Crystal record: KNaAu2Se2 (Amm2)

The starting structure is a calculated one from the Open Quantum Materials Database.

We optimised the atoms and lattice with plane-wave r2SCAN in our DFT code, keeping the symmetry. We then ran G0W0@HSE06 (VASP) on the result. For comparison we relaxed it with PBEsol (our DFT code) and the machine-learned potential MACE-MPA-0+D3(BJ).

Computing times, on virtual CPUs of a shared AMD EPYC server
Method | k-points | One run
r2SCAN (our DFT code) | 4×5×5 | 66 s on 1 CPU
PBEsol (our DFT code) | 4×5×5 | 40 s on 1 CPU
r2SCAN+D3(BJ) (our DFT code) | 4×5×5 | 41 s on 1 CPU
DD-r2SCANH (our DFT code) | 2×3×3 | 82 s on 1 CPU
HSE06 (our DFT code) | 3×3×3 | 51 s on 1 CPU
G0W0@HSE06 (VASP) | 2×2×2 | not given
QSGW (VASP) | 2×2×2 | not given
MACE-MPA-0+D3(BJ) | n/a | under 1 s on 1 CPU
One run is the wall time to compute the 6-atom cell from scratch, at fixed geometry with those k-points, plus any analysis of its bands, orbitals and charges, which differs between methods. One run of DD-r2SCANH (our DFT code) leaves out the run for its permittivity. Semilocal runs correct the energies, forces and stresses of HSE06 (our DFT code) for a coarse k-mesh, and a single run's time leaves them out.

The G0W0@HSE06 gap is rough, as its basis and k-mesh aren't fully converged.

The crystal is orthorhombic (Amm2). Its primitive cell in fractional coordinates:
a, b, c = 6.536, 5.179, 5.179 Å; α, β, γ = 73.48°, 90°, 90°
Na 0.5 0.6875 0.6875
K 0 0.0032 0.0032
Se 0 0.5998 0.5998
Se 0.5 0.1629 0.1629
Au 0.2462 0.3776 0.3776
Au 0.7538 0.3776 0.3776

At 0 K, r2SCAN finds a vibration that is very soft or unstable, though the hybrid HSE06 in our DFT code finds no imaginary vibration at the zone centre.

Property | r2SCAN | G0W0@HSE06 | PBEsol | MACE-MPA-0+D3(BJ)
Band gap (eV) | 2.05 | 2.92 | 1.54 | n/a
Formation energy (eV/atom) | −0.766 | n/a | −0.600 | −0.630
Volume per atom (Å³) | 28.02 | n/a | 27.23 | 26.60
Harmonic-mean electron mass (m_e) | 0.392 | n/a | 0.342 | n/a
Harmonic-mean hole mass (m_e) | 0.79 | n/a | 0.69 | n/a
Mean electronic permittivity | 5.00 | n/a | 5.76 | n/a
Highest TO phonon at Γ (cm⁻¹) | 232 | n/a | 237 | 231

In r2SCAN the gap is indirect; the valence edge is mainly Se p. QSGW tends to overestimate gaps. The self-consistent QSGW in the program VASP gives a band gap of 3.39 eV. VdW-DF2 in the program VASP has no result, as it relaxes the parent to another structure.